Relaxed structures: Ti4C2PSe

In Ti4C2PSe, every Ti atom was replaced by Mn or Zr. Each began in the structure of Ti4C2PSe, and the atoms and the lattice relaxed within its symmetry.

Ti4C2PSe (P-6m2), relaxed in PBEsol (our DFT code):
{"group": "P-6m2", "cell": {"a": 3.186, "c": 11.493}, "sites": [["C", "2i", "2/3", "1/3", 0.2459], ["P", "1a", 0, 0, 0], ["Se", "1d", "1/3", "2/3", 0.5], ["Ti", "2g", 0, 0, 0.3421], ["Ti", "2h", "1/3", "2/3", 0.1466]]}

Ti4C2PSe (P-6m2), relaxed in BEEF-vdW (VASP):
{"group": "P-6m2", "cell": {"a": 3.23, "c": 11.589}, "sites": [["C", "2i", "2/3", "1/3", 0.2453], ["P", "1a", 0, 0, 0], ["Se", "1d", "1/3", "2/3", 0.5], ["Ti", "2g", 0, 0, 0.3407], ["Ti", "2h", "1/3", "2/3", 0.1456]]}

Ti4C2PSe (P-6m2), relaxed in HSE06 (our DFT code):
{"group": "P-6m2", "cell": {"a": 3.199, "c": 11.493}, "sites": [["C", "2i", "2/3", "1/3", 0.2457], ["P", "1a", 0, 0, 0], ["Se", "1d", "1/3", "2/3", 0.5], ["Ti", "2g", 0, 0, 0.3416], ["Ti", "2h", "1/3", "2/3", 0.1461]]}

Mn4C2PSe (P-6m2), spin-polarized, relaxed in PBEsol (our DFT code):
{"group": "P-6m2", "cell": {"a": 3.004, "c": 10.821}, "sites": [["C", "2i", "2/3", "1/3", 0.2432], ["Mn", "2g", 0, 0, 0.3234], ["Mn", "2h", "1/3", "2/3", 0.1448], ["P", "1a", 0, 0, 0], ["Se", "1d", "1/3", "2/3", 0.5]]}

Mn4C2PSe (P-6m2), spin-polarized, relaxed in BEEF-vdW (VASP):
{"group": "P-6m2", "cell": {"a": 3.073, "c": 11.054}, "sites": [["C", "2i", "2/3", "1/3", 0.2396], ["Mn", "2g", 0, 0, 0.3214], ["Mn", "2h", "1/3", "2/3", 0.1435], ["P", "1a", 0, 0, 0], ["Se", "1d", "1/3", "2/3", 0.5]]}

Mn4C2PSe (P-6m2), spin-polarized, relaxed in HSE06 (our DFT code) (doubtful):
{"group": "P-6m2", "cell": {"a": 3.325, "c": 11.254}, "sites": [["C", "2i", "2/3", "1/3", 0.2395], ["Mn", "2g", 0, 0, 0.3368], ["Mn", "2h", "1/3", "2/3", 0.1399], ["P", "1a", 0, 0, 0], ["Se", "1d", "1/3", "2/3", 0.5]]}

Zr4C2PSe (P-6m2), relaxed in PBEsol (our DFT code):
{"group": "P-6m2", "cell": {"a": 3.424, "c": 12.349}, "sites": [["C", "2i", "2/3", "1/3", 0.246], ["P", "1a", 0, 0, 0], ["Se", "1d", "1/3", "2/3", 0.5], ["Zr", "2g", 0, 0, 0.3442], ["Zr", "2h", "1/3", "2/3", 0.1436]]}

Zr4C2PSe (P-6m2), relaxed in BEEF-vdW (VASP):
{"group": "P-6m2", "cell": {"a": 3.467, "c": 12.462}, "sites": [["C", "2i", "2/3", "1/3", 0.2455], ["P", "1a", 0, 0, 0], ["Se", "1d", "1/3", "2/3", 0.5], ["Zr", "2g", 0, 0, 0.3426], ["Zr", "2h", "1/3", "2/3", 0.1427]]}

Zr4C2PSe (P-6m2), relaxed in HSE06 (our DFT code):
{"group": "P-6m2", "cell": {"a": 3.449, "c": 12.359}, "sites": [["C", "2i", "2/3", "1/3", 0.2463], ["P", "1a", 0, 0, 0], ["Se", "1d", "1/3", "2/3", 0.5], ["Zr", "2g", 0, 0, 0.3433], ["Zr", "2h", "1/3", "2/3", 0.1431]]}

Zr4C2PSe (P-6m2), held on the lattice of Ti4C2PSe, relaxed in r2SCAN (our DFT code):
{"group": "P-6m2", "cell": {"a": 3.227, "c": 11.529}, "sites": [["C", "2i", "2/3", "1/3", 0.2465], ["P", "1a", 0, 0, 0], ["Se", "1d", "1/3", "2/3", 0.5], ["Zr", "2g", 0, 0, 0.3478], ["Zr", "2h", "1/3", "2/3", 0.1425]]}

Zr4C2PSe (P-6m2), held on the lattice of Ti4C2PSe, relaxed in PBEsol (our DFT code):
{"group": "P-6m2", "cell": {"a": 3.186, "c": 11.492}, "sites": [["C", "2i", "2/3", "1/3", 0.2463], ["P", "1a", 0, 0, 0], ["Se", "1d", "1/3", "2/3", 0.5], ["Zr", "2g", 0, 0, 0.3484], ["Zr", "2h", "1/3", "2/3", 0.143]]}

Zr4C2PSe (P-6m2), held on the lattice of Ti4C2PSe, relaxed in BEEF-vdW (VASP):
{"group": "P-6m2", "cell": {"a": 3.23, "c": 11.588}, "sites": [["C", "2i", "2/3", "1/3", 0.246], ["P", "1a", 0, 0, 0], ["Se", "1d", "1/3", "2/3", 0.5], ["Zr", "2g", 0, 0, 0.3473], ["Zr", "2h", "1/3", "2/3", 0.1424]]}

Zr4C2PSe (P-6m2), held on the lattice of Ti4C2PSe, relaxed in HSE06 (our DFT code):
{"group": "P-6m2", "cell": {"a": 3.199, "c": 11.491}, "sites": [["C", "2i", "2/3", "1/3", 0.2464], ["P", "1a", 0, 0, 0], ["Se", "1d", "1/3", "2/3", 0.5], ["Zr", "2g", 0, 0, 0.348], ["Zr", "2h", "1/3", "2/3", 0.1429]]}
